Relaxed structures: Lu8Te

A uniaxial stress strained Lu8Te along [11-20]. Positive strain is tensile. The atoms and the rest of the lattice relaxed, so that the only stress is the imposed one.

Lu8Te (P-62m), -1% uniaxial strain along [11-20], relaxed in r2SCAN:
{"group": "Amm2", "cell": {"a": 3.698, "b": 15.535, "c": 8.859}, "sites": [["Lu", "2a", 0, 0, 0.2764], ["Lu", "2b", 0.5, 0, 0.6123], ["Lu", "4d", 0, 0.1388, 0.8623], ["Lu", "4d", 0, 0.1664, 0.5001], ["Lu", "4e", 0.5, 0.1943, 0.1941], ["Te", "2b", 0.5, 0, 0.9984]]}

Lu8Te (P-62m), -1% uniaxial strain along [11-20], relaxed in PBE:
{"group": "Amm2", "cell": {"a": 3.686, "b": 15.645, "c": 8.916}, "sites": [["Lu", "2a", 0, 0, 0.2784], ["Lu", "2b", 0.5, 0, 0.6145], ["Lu", "4d", 0, 0.1399, 0.8614], ["Lu", "4d", 0, 0.1664, 0.5001], ["Lu", "4e", 0.5, 0.1932, 0.1929], ["Te", "2b", 0.5, 0, 0.9984]]}

Lu8Te (P-62m), -2% uniaxial strain along [11-20], relaxed in r2SCAN:
{"group": "Amm2", "cell": {"a": 3.704, "b": 15.586, "c": 8.77}, "sites": [["Lu", "2a", 0, 0, 0.2756], ["Lu", "2b", 0.5, 0, 0.6126], ["Lu", "4d", 0, 0.1391, 0.8633], ["Lu", "4d", 0, 0.1661, 0.5002], ["Lu", "4e", 0.5, 0.1948, 0.1941], ["Te", "2b", 0.5, 0, 0.9968]]}

Lu8Te (P-62m), -2% uniaxial strain along [11-20], relaxed in PBE:
{"group": "Amm2", "cell": {"a": 3.695, "b": 15.676, "c": 8.826}, "sites": [["Lu", "2a", 0, 0, 0.2776], ["Lu", "2b", 0.5, 0, 0.6143], ["Lu", "4d", 0, 0.1399, 0.8624], ["Lu", "4d", 0, 0.1662, 0.5002], ["Lu", "4e", 0.5, 0.1936, 0.1929], ["Te", "2b", 0.5, 0, 0.9971]]}

Lu8Te (P-62m), -3% uniaxial strain along [11-20], relaxed in r2SCAN:
{"group": "Amm2", "cell": {"a": 3.713, "b": 15.622, "c": 8.68}, "sites": [["Lu", "2a", 0, 0, 0.2748], ["Lu", "2b", 0.5, 0, 0.6126], ["Lu", "4d", 0, 0.1391, 0.8642], ["Lu", "4d", 0, 0.1659, 0.5001], ["Lu", "4e", 0.5, 0.1952, 0.1942], ["Te", "2b", 0.5, 0, 0.9954]]}

Lu8Te (P-62m), -3% uniaxial strain along [11-20], relaxed in PBE:
{"group": "Amm2", "cell": {"a": 3.703, "b": 15.724, "c": 8.736}, "sites": [["Lu", "2a", 0, 0, 0.2768], ["Lu", "2b", 0.5, 0, 0.6144], ["Lu", "4d", 0, 0.1401, 0.8635], ["Lu", "4d", 0, 0.1659, 0.5002], ["Lu", "4e", 0.5, 0.1941, 0.1929], ["Te", "2b", 0.5, 0, 0.9956]]}

Lu8Te (P-62m), -3% uniaxial strain along [11-20], other dimensions held, relaxed in r2SCAN:
{"group": "Amm2", "cell": {"a": 3.688, "b": 15.5, "c": 8.68}, "sites": [["Lu", "2a", 0, 0, 0.2757], ["Lu", "2b", 0.5, 0, 0.6131], ["Lu", "4d", 0, 0.1392, 0.8635], ["Lu", "4d", 0, 0.1661, 0.5002], ["Lu", "4e", 0.5, 0.1945, 0.1938], ["Te", "2b", 0.5, 0, 0.9964]]}

Lu8Te (P-62m), -3% uniaxial strain along [11-20], other dimensions held, relaxed in PBE:
{"group": "Amm2", "cell": {"a": 3.679, "b": 15.599, "c": 8.736}, "sites": [["Lu", "2a", 0, 0, 0.2776], ["Lu", "2b", 0.5, 0, 0.6151], ["Lu", "4d", 0, 0.1401, 0.8627], ["Lu", "4d", 0, 0.1661, 0.5002], ["Lu", "4e", 0.5, 0.1934, 0.1925], ["Te", "2b", 0.5, 0, 0.9965]]}
